Relaxed structures: CoNi2CuAl4

In CoNi2CuAl4, every Cu atom was replaced by Ti, Rh or Ag. Each began in the structure of CoNi2CuAl4, and the atoms and the lattice relaxed within its symmetry.

CoNi2TiAl4 (Pmmm), held on the lattice of CoNi2CuAl4, relaxed in PBEsol (GPAW):
{"group": "Pmmm", "cell": {"a": 2.863, "b": 5.754, "c": 5.795}, "sites": [["Al", "4v", 0.5, 0.2386, 0.2337], ["Co", "1e", 0, 0.5, 0], ["Ni", "1a", 0, 0, 0], ["Ni", "1c", 0, 0, 0.5], ["Ti", "1g", 0, 0.5, 0.5]]}
